Relaxed structures: HfZrN2

In HfZrN2, every Zr atom was replaced by Ti, Ge, Nb or Mo. Each began in the structure of HfZrN2, and the atoms and the lattice relaxed within its symmetry.

HfZrN2 (P4/mmm), relaxed in PBEsol (VASP):
{"group": "P4/mmm", "cell": {"a": 3.194, "c": 13.598}, "sites": [["Hf", "1b", 0, 0, 0.5], ["Hf", "2h", 0.5, 0.5, 0.3338], ["N", "1a", 0, 0, 0], ["N", "1d", 0.5, 0.5, 0.5], ["N", "2g", 0, 0, 0.3356], ["N", "2h", 0.5, 0.5, 0.1691], ["Zr", "1c", 0.5, 0.5, 0], ["Zr", "2g", 0, 0, 0.1671]]}

HfTiN2 (P4/mmm), relaxed in PBEsol (VASP):
{"group": "P4/mmm", "cell": {"a": 3.092, "c": 13.094}, "sites": [["Hf", "1b", 0, 0, 0.5], ["Hf", "2h", 0.5, 0.5, 0.3239], ["N", "1a", 0, 0, 0], ["N", "1d", 0.5, 0.5, 0.5], ["N", "2g", 0, 0, 0.3259], ["N", "2h", 0.5, 0.5, 0.159], ["Ti", "1c", 0.5, 0.5, 0], ["Ti", "2g", 0, 0, 0.156]]}

HfGeN2 (P4/mmm), unstable to distortion according to a learned potential, relaxed in PBEsol (VASP):
{"group": "P4/mmm", "cell": {"a": 3.155, "c": 13.814}, "sites": [["Ge", "1c", 0.5, 0.5, 0], ["Ge", "2g", 0, 0, 0.1604], ["Hf", "1b", 0, 0, 0.5], ["Hf", "2h", 0.5, 0.5, 0.3352], ["N", "1a", 0, 0, 0], ["N", "1d", 0.5, 0.5, 0.5], ["N", "2g", 0, 0, 0.3357], ["N", "2h", 0.5, 0.5, 0.1738]]}

HfNbN2 (P4/mmm), unstable to distortion according to a learned potential, relaxed in PBEsol (VASP):
{"group": "P4/mmm", "cell": {"a": 3.136, "c": 13.311}, "sites": [["Hf", "1b", 0, 0, 0.5], ["Hf", "2h", 0.5, 0.5, 0.3279], ["N", "1a", 0, 0, 0], ["N", "1d", 0.5, 0.5, 0.5], ["N", "2g", 0, 0, 0.332], ["N", "2h", 0.5, 0.5, 0.1638], ["Nb", "1c", 0.5, 0.5, 0], ["Nb", "2g", 0, 0, 0.1627]]}

HfMoN2 (P4/mmm), unstable to distortion according to a learned potential, relaxed in PBEsol (VASP):
{"group": "P4/mmm", "cell": {"a": 3.116, "c": 13.155}, "sites": [["Hf", "1b", 0, 0, 0.5], ["Hf", "2h", 0.5, 0.5, 0.3213], ["Mo", "1c", 0.5, 0.5, 0], ["Mo", "2g", 0, 0, 0.1617], ["N", "1a", 0, 0, 0], ["N", "1d", 0.5, 0.5, 0.5], ["N", "2g", 0, 0, 0.3324], ["N", "2h", 0.5, 0.5, 0.1585]]}

HfNbN2 (P4/mmm), held on the lattice of HfZrN2, relaxed in PBEsol (VASP):
{"group": "P4/mmm", "cell": {"a": 3.194, "c": 13.598}, "sites": [["Hf", "1b", 0, 0, 0.5], ["Hf", "2h", 0.5, 0.5, 0.3264], ["N", "1a", 0, 0, 0], ["N", "1d", 0.5, 0.5, 0.5], ["N", "2g", 0, 0, 0.3318], ["N", "2h", 0.5, 0.5, 0.1634], ["Nb", "1c", 0.5, 0.5, 0], ["Nb", "2g", 0, 0, 0.1611]]}
